Relaxed structures: PbZnSeTe

In a sheet of PbZnSeTe, one Pb atom in 9 was replaced by In or Tl. All runs used one cell of 36 atoms, in which the atoms and the in-plane lattice relaxed.

A sheet of PbZnSeTe, relaxed in r2SCAN:
36
Lattice="12.7982 0 0 -6.3991 11.0835 0 0 0 18.1545" pbc="T T F"
Se 2.133 1.232 6.581
Se 6.399 1.232 6.581
Se 10.665 1.232 6.581
Se 0 4.926 6.581
Se 4.266 4.926 6.581
Se 8.532 4.926 6.581
Se -2.133 8.621 6.581
Se 2.133 8.621 6.581
Se 6.399 8.621 6.581
Pb 0 2.463 7.977
Pb 4.266 2.463 7.977
Pb 8.532 2.463 7.977
Pb -2.133 6.158 7.977
Pb 2.133 6.158 7.977
Pb 6.399 6.158 7.977
Pb -4.266 9.852 7.977
Pb 0 9.852 7.977
Pb 4.266 9.852 7.977
Zn 0 2.463 10.915
Zn 4.266 2.463 10.915
Zn 8.532 2.463 10.915
Zn -2.133 6.158 10.915
Zn 2.133 6.158 10.915
Zn 6.399 6.158 10.915
Zn -4.266 9.852 10.915
Zn 0 9.852 10.915
Zn 4.266 9.852 10.915
Te 2.133 1.232 11.568
Te 6.399 1.232 11.568
Te 10.665 1.232 11.568
Te 0 4.926 11.568
Te 4.266 4.926 11.568
Te 8.532 4.926 11.568
Te -2.133 8.621 11.568
Te 2.133 8.621 11.568
Te 6.399 8.621 11.568

A sheet of PbZnSeTe, relaxed in PBEsol:
36
Lattice="12.7006 0 0 -6.3503 10.999 0 0 0 18.1545" pbc="T T F"
Se 2.117 1.222 6.609
Se 6.35 1.222 6.609
Se 10.584 1.222 6.609
Se 0 4.888 6.609
Se 4.234 4.888 6.609
Se 8.467 4.888 6.609
Se -2.117 8.555 6.609
Se 2.117 8.555 6.609
Se 6.35 8.555 6.609
Pb 0 2.444 8.009
Pb 4.234 2.444 8.009
Pb 8.467 2.444 8.009
Pb -2.117 6.111 8.009
Pb 2.117 6.111 8.009
Pb 6.35 6.111 8.009
Pb -4.234 9.777 8.009
Pb 0 9.777 8.009
Pb 4.234 9.777 8.009
Zn 0 2.444 10.869
Zn 4.234 2.444 10.869
Zn 8.467 2.444 10.869
Zn -2.117 6.111 10.869
Zn 2.117 6.111 10.869
Zn 6.35 6.111 10.869
Zn -4.234 9.777 10.869
Zn 0 9.777 10.869
Zn 4.234 9.777 10.869
Te 2.117 1.222 11.553
Te 6.35 1.222 11.553
Te 10.584 1.222 11.553
Te 0 4.888 11.553
Te 4.234 4.888 11.553
Te 8.467 4.888 11.553
Te -2.117 8.555 11.553
Te 2.117 8.555 11.553
Te 6.35 8.555 11.553

In substituting for Pb in a sheet of PbZnSeTe, 1 in 9, spin-polarized, relaxed in r2SCAN:
36
Lattice="12.7786 0 0 -6.3893 11.0666 0 0 0 18.1545" pbc="T T F"
Se 2.128 1.23 6.586
Se 6.389 1.223 6.627
Se 10.65 1.23 6.586
Se 0 4.917 6.586
Se 4.269 4.924 6.602
Se 8.51 4.924 6.602
Se -2.124 8.61 6.627
Se 2.124 8.61 6.627
Se 6.389 8.596 6.602
In 0 2.459 7.635
Pb 4.252 2.472 8.012
Pb 8.526 2.472 8.012
Pb -2.137 6.136 8.012
Pb 2.137 6.136 8.012
Pb 6.389 6.148 8.017
Pb -4.274 9.837 8.012
Pb 0 9.837 8.036
Pb 4.274 9.837 8.012
Zn 0 2.459 10.377
Zn 4.255 2.441 10.968
Zn 8.524 2.441 10.968
Zn 6.389 6.148 10.972
Zn -2.112 6.153 10.968
Zn 2.112 6.153 10.968
Zn -4.246 9.85 10.968
Zn 0 9.837 10.983
Zn 4.246 9.85 10.968
Te 2.05 1.276 11.439
Te 10.729 1.276 11.439
Te 0 4.826 11.439
Te 6.389 1.231 11.643
Te 4.253 4.915 11.59
Te 8.525 4.915 11.59
Te -2.131 8.607 11.643
Te 2.131 8.607 11.643
Te 6.389 8.615 11.59

In substituting for Pb in a sheet of PbZnSeTe, 1 in 9, spin-polarized, relaxed in PBEsol:
36
Lattice="12.6768 0 0 -6.3384 10.9785 0 0 0 18.1545" pbc="T T F"
Se 2.129 1.21 6.603
Se 10.548 1.21 6.603
Se 0 4.898 6.603
Se 4.236 4.885 6.642
Se 8.441 4.885 6.642
Se 6.338 8.527 6.642
Se 6.338 1.207 6.658
Se -2.101 8.545 6.658
Se 2.101 8.545 6.658
In 0 2.44 7.672
Pb 4.215 2.444 8.045
Pb 8.462 2.444 8.045
Pb -2.111 6.087 8.045
Pb 2.111 6.087 8.045
Pb -4.235 9.766 8.045
Pb 4.235 9.766 8.045
Pb 6.338 6.099 8.068
Pb 0 9.759 8.078
Zn 0 2.44 10.331
Zn 4.233 2.424 10.916
Zn 8.444 2.424 10.916
Zn -2.103 6.113 10.916
Zn 2.103 6.113 10.916
Zn 6.338 6.099 10.94
Zn -4.208 9.76 10.916
Zn 0 9.759 10.94
Zn 4.208 9.76 10.916
Te 2.034 1.265 11.387
Te 10.642 1.265 11.387
Te 0 4.789 11.387
Te 6.338 1.218 11.649
Te 4.217 4.875 11.585
Te 8.459 4.875 11.585
Te -2.112 8.54 11.649
Te 2.112 8.54 11.649
Te 6.338 8.548 11.585

Tl substituting for Pb in a sheet of PbZnSeTe, 1 in 9, spin-polarized, relaxed in r2SCAN:
36
Lattice="12.7956 0 0 -6.3978 11.0813 0 0 0 18.1545" pbc="T T F"
Se 2.211 1.186 6.58
Se 6.398 1.22 6.611
Se 10.585 1.186 6.58
Se 4.271 4.928 6.603
Se 8.525 4.928 6.603
Se 0 5.015 6.58
Se -2.123 8.625 6.611
Se 2.123 8.625 6.611
Se 6.398 8.612 6.603
Tl 0 2.463 7.828
Pb 4.267 2.46 7.996
Pb 8.528 2.46 7.996
Pb -2.131 6.159 7.996
Pb 2.131 6.159 7.996
Pb 6.398 6.156 8.017
Pb -4.262 9.85 7.996
Pb 4.262 9.85 7.996
Pb 0 9.85 8.025
Zn 0 2.463 10.609
Zn 4.284 2.466 10.924
Zn 8.512 2.466 10.924
Zn -2.145 6.17 10.924
Zn 2.145 6.17 10.924
Zn -4.259 9.832 10.924
Zn 4.259 9.832 10.924
Zn 6.398 6.156 10.985
Zn 0 9.85 10.972
Te 2.102 1.249 11.425
Te 10.693 1.249 11.425
Te 0 4.89 11.425
Te 6.398 1.232 11.635
Te 4.26 4.922 11.614
Te 8.535 4.922 11.614
Te -2.133 8.618 11.635
Te 2.133 8.618 11.635
Te 6.398 8.624 11.614

Tl substituting for Pb in a sheet of PbZnSeTe, 1 in 9, spin-polarized, relaxed in PBEsol:
36
Lattice="12.6936 0 0 -6.3468 10.993 0 0 0 18.1545" pbc="T T F"
Se 2.198 1.174 6.598
Se 6.347 1.206 6.643
Se 10.496 1.174 6.598
Se 4.241 4.892 6.636
Se 8.452 4.892 6.636
Se 0 4.981 6.598
Se 6.347 8.538 6.636
Se -2.102 8.558 6.643
Se 2.102 8.558 6.643
Tl 0 2.443 7.82
Pb 4.231 2.439 8.03
Pb 8.463 2.439 8.03
Pb -2.112 6.108 8.03
Pb 2.112 6.108 8.03
Pb -4.229 9.774 8.03
Pb 4.229 9.774 8.03
Pb 6.347 6.107 8.06
Pb 0 9.772 8.064
Zn 0 2.443 10.546
Zn 4.254 2.448 10.886
Zn 8.439 2.448 10.886
Zn -2.132 6.125 10.886
Zn 2.132 6.125 10.886
Zn 6.347 6.107 10.938
Zn -4.224 9.749 10.886
Zn 4.224 9.749 10.886
Zn 0 9.772 10.925
Te 2.082 1.241 11.393
Te 10.612 1.241 11.393
Te 0 4.846 11.393
Te 6.347 1.22 11.629
Te 4.227 4.883 11.606
Te 8.467 4.883 11.606
Te -2.115 8.551 11.629
Te 2.115 8.551 11.629
Te 6.347 8.555 11.606
